Crystal record: Pb5Se4Te (I-4m2)

The starting structure is that of Cd5S4Te (I-4m2), with Cd replaced by Pb and S replaced by Se.

We optimised the atoms and lattice with plane-wave PBEsol in VASP, keeping the symmetry.

Computing times, on virtual CPUs of a shared server
Method | k-points | One run
PBEsol (VASP) | 6×6×6 | 4.5 min on 2 CPUs
One run is the wall time to compute the 10-atom cell from scratch, at fixed geometry with those k-points, plus any analysis of its bands, orbitals and charges, which differs between methods.

A machine-learned potential finds that this structure, once disturbed, distorts and gains at least 156 meV per atom. Spin-orbit coupling is left out of the properties listed below, though the crystal holds Pb and Te.

The crystal is tetragonal (I-4m2). Its primitive cell in POSCAR format:
Pb5Se4Te
1.0
0 -4.8673 0
-4.8673 0 0
2.4337 -2.4337 -17.0684
Se Te Pb
4 1 5
Direct
0.145 0.355 0.71
0.5483 0.9517 0.9034
0.9517 0.5483 0.0966
0.355 0.145 0.29
0.75 0.75 0.5
0.807 0.193 0.386
0.193 0.807 0.614
0.5966 0.4034 0.8068
0 0 0
0.4034 0.5966 0.1932

Band gap (eV): PBEsol gives 0.40
Formation energy (eV/atom): PBEsol gives −0.239
Volume per atom (Å³): PBEsol gives 40.44

In PBEsol the gap is nearly direct; the valence edge is mainly Se p; the conduction edge is mainly Pb p. The machine-learned potential PET-MAD-S 1.6 has no result, as it relaxes the parent to another structure.